Triclinic V4Cr3AgO12 from first principles

The starting structure is that of NaV4Mn3O12 (R-3), with Mn replaced by Cr, and Na replaced by Ag.

Method
VASP relaxed the atoms and the lattice in PBE+U, with PBE PAW potentials (O, V_pv, Cr_pv, Ag), a 520 eV cutoff, Gaussian smearing of 0.05 eV, U = 3.25 eV on V d, U = 3.7 eV on Cr d and 4×4×4 k-points along the computed cell's own vectors. r2SCAN was run once at that geometry, with no U, from the same starting spins. Its potential for Cr has the 3p shell in the core. The spins are collinear and spin–orbit coupling is left out, so no moment has an orbital part. An atom's moment is the part within a sphere round it, so the atoms' moments needn't add up to the cell's. In a test, such moments on V to Ni lay typically 0.2 to 0.4 μB from measured ordered moments. In a test, a search of spin orders like the one below ended with antiparallel spins for three in four known antiferromagnets, and with parallel ones for seven in eight ferromagnets.

Computing times, on virtual CPUs of a shared Intel Xeon server
Method | k-points | Work | Runs | Total CPU time
PBE+U (VASP) | 4×4×4 | 1 cell of 20 atoms, relaxed | 28 | 20 h
r2SCAN (VASP) | 4×4×4 | 1 cell of 20 atoms, fixed geometry | 1 | 82 min
A total includes any relaxation, mostly from another method's geometry, and further runs for band edges, spin states, other properties or references, whose cells and meshes can differ.

The relaxed crystal lies within 0.1 Å of the higher symmetry P-1. In a test of crystals so near a higher symmetry, about one in twenty had stopped over 1 meV per atom short of its minimum. The PBE+U formation energy is against the pure elements, each relaxed by the same method but with no U on V or Cr. It includes the fitted corrections of Wang et al. (2021) that the Materials Project uses: −0.687 eV for each O, −1.700 eV for each V and −1.999 eV for each Cr. In a test on known compounds, such values lay typically 0.05 eV per atom from measured enthalpies, and over 0.18 in one case of ten. It doesn't show whether the crystal is stable against other compounds.

Structure
The crystal is triclinic, P1 (No. 1), with a = 6.115 Å, b = 6.584 Å, c = 6.585 Å, α = 110.8°, β = 108.3°, γ = 107.4°. These and the sites are of the conventional cell, and the computed one has 20 atoms.

Element | Site | Position | Spin moment in PBE+U (μB) | Spin moment in r2SCAN (μB)
O | 1a | 0.6499, 0.8686, 0.2249 | −0.10 | −0.10
O | 1a | 0.6970, 0.5422, 0.8210 | −0.04 | −0.04
O | 1a | 0.3046, 0.4596, 0.1787 | −0.04 | −0.04
O | 1a | 0.3512, 0.1339, 0.7783 | −0.09 | −0.11
O | 1a | 0.7888, 0.3729, 0.1385 | −0.07 | −0.07
O | 1a | 0.1583, 0.2777, 0.4453 | −0.04 | −0.04
O | 1a | 0.8449, 0.7241, 0.5543 | −0.04 | −0.04
O | 1a | 0.2149, 0.6295, 0.8608 | −0.07 | −0.07
O | 1a | 0.4303, 0.7720, 0.6357 | −0.09 | −0.09
O | 1a | 0.8749, 0.1849, 0.7315 | −0.05 | −0.05
O | 1a | 0.1286, 0.8177, 0.2672 | −0.06 | −0.05
O | 1a | 0.5740, 0.2312, 0.3631 | −0.09 | −0.09
V | 1a | 0.5019, 0.0017, 0.9990 | 1.96 | 2.05
V | 1a | 0.0022, 0.0009, 0.4998 | 1.84 | 1.62
V | 1a | 0.5015, 0.5014, 1/2 | 1.11 | 1.20
V | 1a | 0.0011, 0.5009, 0.9993 | 1.13 | 1.19
Cr | 1a | 0.5009, 0.5012, 0.0002 | 3.04 | 2.99
Cr | 1a | 0.0012, 0.5007, 0.4995 | 3.04 | 3.01
Cr | 1a | 0.5025, 0.0000, 0.4970 | 3.02 | 3.01
Ag | 1a | 0.0015, 0.0011, 0.9996 | 0.00 | 0.01

Results
Property | Method and value
Net spin moment of the 20-atom cell | PBE+U gives 15.00 μB, r2SCAN gives 15.00 μB
Formation energy | PBE+U gives −2.148 eV/atom
Volume | PBE+U gives 10.42 Å³ per atom

In PBE+U the state given has parallel spins, and a gap at the computed k-points. Its spins started with sizes of 3 μB on V and 4 μB on Cr. The crystal was first relaxed from a start with parallel spins, and two other patterns of signs were then tried at that geometry. The first state was taken further. The nearest other had antiparallel spins that don't cancel, with a net moment of 5.00 μB for this cell, and lay 12 meV per atom of Cr or V above it. An order that wasn't tried may lie lower. While the symmetry was kept, the lowest of these states had partly filled d levels and no gap. So it was relaxed again with no symmetry, which lets the d orbitals fill otherwise. That lowered it by 16 meV per atom, and gave the structure and values here. The orders weren't compared again. Any distortions of under 0.02 Å were then averaged out. The crystal started in the space group R-3 and ended in P1. That change may belong to this one state at 0 K, and need not be seen in a sample.